Relaxed structures: BeB2C2

In BeB2C2, one B atom in 16 (site 3 of 3) was replaced by Al or Hg. All runs used one cell of 40 atoms, in which the atoms and the lattice relaxed.

Hg substituting for B (site 3 of 3) in BeB2C2 (Pmmn), 1 in 16, spin-polarized, relaxed in r2SCAN:
40
Lattice="-5.4526 -0.0129 -4.7094 5.4711 -0.0142 -4.7303 0.011 -6.325 -4.7381" pbc="T T T"
C -1.381 -6.176 -12.562
Be -2.546 -4.478 -10.383
C -2.615 -6.31 -10.317
C 2.695 -6.327 -10.218
B 1.481 -3.311 -9.518
B -1.228 -3.223 -9.501
B -1.38 -6.333 -9.399
Hg -4.364 -5.355 -9.238
C 2.857 -3.238 -8.783
C -2.594 -3.092 -8.788
Be 0.436 -1.502 -8.842
C 0.12 -3.315 -8.698
Be 0.005 -5.125 -8.505
Be 4.195 -4.373 -7.922
C 1.261 -0.521 -7.626
B -2.605 -3.127 -7.211
B 2.8 -3.118 -7.196
B 2.69 -6.28 -7.143
B 0.11 -3.179 -7.127
B -5.321 -3.12 -7.094
B 2.66 -0.198 -7.074
B -0.069 -0.11 -6.951
C -1.291 -3.162 -6.367
C 4.176 -3.219 -6.382
C 1.496 -3.135 -6.357
C -3.933 -3.183 -6.345
Be -2.622 -4.521 -5.728
Be -2.727 -1.825 -5.598
Be 2.845 -1.833 -5.581
C -0.024 -0.053 -5.378
B -1.254 -3.113 -4.819
B 1.461 -3.093 -4.794
B 4.036 -0.077 -4.676
B 1.337 -0.023 -4.663
C 0.081 -3.088 -3.96
Be 0.002 -1.273 -3.908
C -1.404 -0.08 -3.113
C 1.262 -0.055 -3.101
B -0.088 -0.211 -2.241
C -0.221 -0.525 -0.739

Hg substituting for B (site 3 of 3) in BeB2C2 (Pmmn), 1 in 16, spin-polarized, relaxed in PBEsol:
40
Lattice="-5.4507 -0.023 -4.7084 5.4719 0.0302 -4.7325 -0.0191 -6.2272 -4.7162" pbc="T T T"
C -1.406 -6.092 -12.532
Be -2.572 -4.386 -10.384
C -2.645 -6.192 -10.286
C 2.673 -6.202 -10.192
B 1.458 -3.22 -9.516
B -1.246 -3.15 -9.5
B -1.405 -6.223 -9.376
Hg -4.361 -5.286 -9.194
C 2.838 -3.148 -8.783
C -2.614 -3.035 -8.784
Be 0.369 -1.442 -8.791
C 0.1 -3.237 -8.695
Be -0.027 -5.027 -8.482
Be 4.193 -4.277 -7.921
C 1.272 -0.475 -7.613
B -2.625 -3.073 -7.207
B 2.783 -3.03 -7.201
B 2.664 -6.17 -7.115
B -5.339 -3.068 -7.086
B 0.092 -3.111 -7.123
B 2.678 -0.161 -7.07
B -0.062 -0.09 -6.943
C -1.309 -3.105 -6.365
C 1.478 -3.061 -6.358
C 4.159 -3.116 -6.383
C -3.952 -3.134 -6.341
Be -2.634 -4.448 -5.712
Be -2.747 -1.792 -5.58
Be 2.826 -1.786 -5.585
C -0.016 -0.039 -5.373
B -1.272 -3.064 -4.816
B 1.44 -3.031 -4.794
B 1.348 -0.007 -4.659
B 4.045 -0.04 -4.674
C 0.062 -3.056 -3.957
Be 0.002 -1.252 -3.904
C -1.392 -0.077 -3.107
C 1.273 -0.042 -3.098
B -0.068 -0.196 -2.239
C -0.208 -0.492 -0.737
